Computed properties of TaNbAg2 (P4/mmm)

TaNbAg2 was derived from TaNbRu2 (P4/mmm; itself made from NbRu by substitution) by replacing Ru by Ag.

The DFT code relaxed the cell in PBEsol, with the DFT code's soft PAW datasets, plane waves to 420 eV, Gaussian smearing of 0.1 eV. A copy was also relaxed with the machine-learned potential PET-OMAD-S.

Computing times, on virtual CPUs of a shared Intel Xeon (Granite Rapids) server
Method | k-points | One run
PBEsol | 12×12×5 | 34 s on 1 CPU
r2SCAN | 12×12×5 | 38 s on 1 CPU
PET-OMAD-S | n/a | under 1 s on 1 CPU
One run is the wall time to compute the 4-atom cell from scratch, at fixed geometry with those k-points, plus any analysis of its bands, orbitals and charges, which differs between methods.

The cell's proportions changed by 40% as it relaxed. The plasma energy is the unscreened one, from the bands' slopes on the Fermi surface, which was sampled on a fine grid of its own, and not on the k-mesh. It is not the plasmon's energy, which is shifted by transitions between bands. Among metals that have been measured, Drude fits to optical data mostly come within 10% of such values for simple and noble metals. They are up to about 40% lower for transition metals and their compounds, and lower still for strongly correlated ones. The mean over directions is a root mean square, and can be far from the value in any one direction: here the values in the basal plane and along c differ by a factor of up to 1.5. Spin-orbit coupling can matter with Ta: in tests on metals with 5d elements, it lowered the plasma energy by 5% typically and 17% at most. The resistivity is only the part that phonons cause in a perfect, ordered crystal, by the Boltzmann equation with harmonic phonons and no thermal expansion. In tests, half of 39 compounds measured 1.2 to 2 times PBEsol's, in part from their defects. A third measured more, carbides often several times as much, and a few somewhat less. Spin-orbit coupling is left out, and can matter with Ta: in tests with Ta, W, Re, Ir and Pt, leaving it out put the resistivity 4 to 36% low. The mean over directions is the inverse of the mean conductivity, and is near a polycrystal's value.

Tetragonal, P4/mmm (No. 123), with a = 2.770 Å, c = 8.786 Å
Nb 1b (0, 0, 1/2)
Ag 2h (1/2, 1/2, 0.248)
Ta 1a (0, 0, 0)

Method | Formation energy (eV/atom) | Volume per atom (Å³) | Resistivity from phonons at 300 K (mean over directions), in μΩ cm | Drude plasma energy (mean over directions), in eV
PBEsol | 0.280 | 16.85 | 16.4 | 7.00
PET-OMAD-S | 0.276 | 16.83 | n/a | n/a

It has no band gap in PBEsol, and the states at the Fermi level are mainly Nb d and Ta d.

At 0 K, PBEsol finds no imaginary vibration in a supercell of 128 atoms, though PET-OMAD-S finds almost no stiffness against one strain. In PBEsol it is unstable against its elements.